YInTaNbO8 (P2)

YInTaNbO8 was derived from YScNb2O8 (P2; itself made from ScTaO4 by substitution) by replacing 50% of the Nb by Ta in an ordered pattern, then replacing Sc by In.

How was it computed?
The geometry is from r2SCAN (VASP, 520 eV cutoff) under symmetry constraints. Single-point runs followed with the hybrid HSEsol (VASP). Values from PBEsol (VASP) follow a separate relaxation.

Computing times, on virtual CPUs of a shared Intel Xeon server
Method | k-points | One run
r2SCAN (VASP) | 6×5×5 | 4.4 min on 2 CPUs
PBEsol (VASP) | 6×5×5 | 2.7 min on 2 CPUs
mBJ (VASP) | 6×5×5 | 26 min on 2 CPUs
HSEsol (VASP) | 3×3×3 | 5.8 min on 16 CPUs
One run is the wall time to compute the 12-atom cell from scratch, at fixed geometry with those k-points, plus any analysis of its bands, orbitals and charges, which differs between methods.

Where are the atoms?
data_YInTaNbO8
_symmetry_space_group_name_H-M 'P2'
_symmetry_Int_Tables_number 3
_cell_length_a 5.003
_cell_length_b 5.746
_cell_length_c 5.199
_cell_angle_alpha 90
_cell_angle_beta 92.69
_cell_angle_gamma 90
loop_
_atom_site_label
_atom_site_fract_x
_atom_site_fract_y
_atom_site_fract_z
O1 0.1999 0.9066 0.2024
O2 0.2565 0.3854 0.1541
O3 0.256 0.609 0.6428
O4 0.2293 0.0946 0.7054
In1 0.5 0.3068 0.5
Y1 0.5 0.7059 0
Ta1 0 0.1813 0
Nb1 0 0.8148 0.5

Y has 6 O at 2.20 to 2.37 Å; Ta has 6 O at 1.89 to 2.12 Å; Nb has 6 O at 1.87 to 2.22 Å.

What does the calculation predict?
Band gap (eV): r2SCAN gives 3.93, HSEsol gives 4.87, PBEsol gives 3.38
Formation energy (eV/atom): r2SCAN gives −3.065, PBEsol gives −2.848
Volume per atom (Å³): r2SCAN gives 12.44, PBEsol gives 12.32
Harmonic-mean electron mass (m_e): r2SCAN gives 1.813, PBEsol gives 1.857
Harmonic-mean hole mass (m_e): r2SCAN gives 1.93, PBEsol gives 1.84

In r2SCAN the gap is indirect; the valence edge is mainly O p; the conduction edge is mainly Nb d and In s.

What is known of its stability?
At 0 K, the machine-learned potential MACE-MPA-0 finds no imaginary vibration in a supercell of 48 atoms.